Relaxed structures: YAlO3

In YAlO3, one Al atom in 8 was replaced by Zn or Cd. All runs used one cell of 40 atoms, in which the atoms and the lattice relaxed.

Zn substituting for Al in YAlO3 (R-3c), 1 in 8, spin-polarized, relaxed in PBE (VASP):
{"group": "R-3", "cell": {"a": 10.67, "c": 12.878}, "sites": [["Al", "3b", 0, 0, 0.5], ["Al", "9d", 0, 0.5, 0.5], ["Al", "9e", 0, 0.5, 0], ["O", "18f", 0.0033, 0.791, 0.2471], ["O", "18f", 0.0104, 0.7166, 0.7398], ["O", "18f", 0.033, 0.8626, 0.9094], ["O", "18f", 0.0563, 0.1708, 0.42], ["Y", "6c", 0, 0, 0.234], ["Y", "18f", 0.0115, 0.504, 0.2553], ["Zn", "3a", 0, 0, 0]]}

Cd substituting for Al in YAlO3 (R-3c), 1 in 8, spin-polarized, relaxed in PBE (VASP):
{"group": "R-3", "cell": {"a": 10.838, "c": 12.848}, "sites": [["Al", "3a", 0, 0, 0], ["Al", "9d", 0, 0.5, 0.5], ["Al", "9e", 0, 0.5, 0], ["Cd", "3b", 0, 0, 0.5], ["O", "18f", 0.0044, 0.2925, 0.7517], ["O", "18f", 0.0101, 0.8028, 0.74], ["O", "18f", 0.0425, 0.1628, 0.9151], ["O", "18f", 0.0497, 0.8493, 0.426], ["Y", "6c", 0, 0, 0.232], ["Y", "18f", 0.0004, 0.499, 0.7485]]}
